Relaxed structures: Sn

The outermost plane of Sn on both faces of a (110) film of Sn was replaced by Si, Ge or In. The film has 6 atoms in its cell. They relaxed, at the in-plane lattice that an earlier step gave it.

A (110) film of Sn, about 12 Å thick, relaxed in PBEsol (VASP):
6
Lattice="3.1602 0 0 -1.5801 4.1094 0 0 0 23.298" pbc="T T F"
Sn -0.79 2.055 6.466
Sn 1.58 0 8.48
Sn 0.79 2.055 10.607
Sn 0 0 12.691
Sn -0.79 2.055 14.818
Sn 1.58 0 16.832

A (110) film of Sn, about 12 Å thick, with Si for the outermost Sn, relaxed in PBEsol (VASP):
6
Lattice="3.1602 0 0 -1.5801 4.1094 0 0 0 23.3379" pbc="T T F"
Si -0.79 2.055 6.811
Sn 1.58 0 8.392
Sn 0.79 2.055 10.631
Sn 0 0 12.707
Sn -0.79 2.055 14.946
Si 1.58 0 16.527

A (110) film of Sn, about 12 Å thick, with Ge for the outermost Sn, relaxed in PBEsol (VASP):
6
Lattice="3.1602 0 0 -1.5801 4.1094 0 0 0 23.3379" pbc="T T F"
Ge -0.79 2.055 6.724
Sn 1.58 0 8.419
Sn 0.79 2.055 10.621
Sn 0 0 12.717
Sn -0.79 2.055 14.919
Ge 1.58 0 16.614

A (110) film of Sn, about 12 Å thick, with In for the outermost Sn, relaxed in PBEsol (VASP):
6
Lattice="3.1602 0 0 -1.5801 4.1094 0 0 0 23.3379" pbc="T T F"
In -0.79 2.055 6.541
Sn 1.58 0 8.603
Sn 0.79 2.055 10.603
Sn 0 0 12.735
Sn -0.79 2.055 14.735
In 1.58 0 16.797
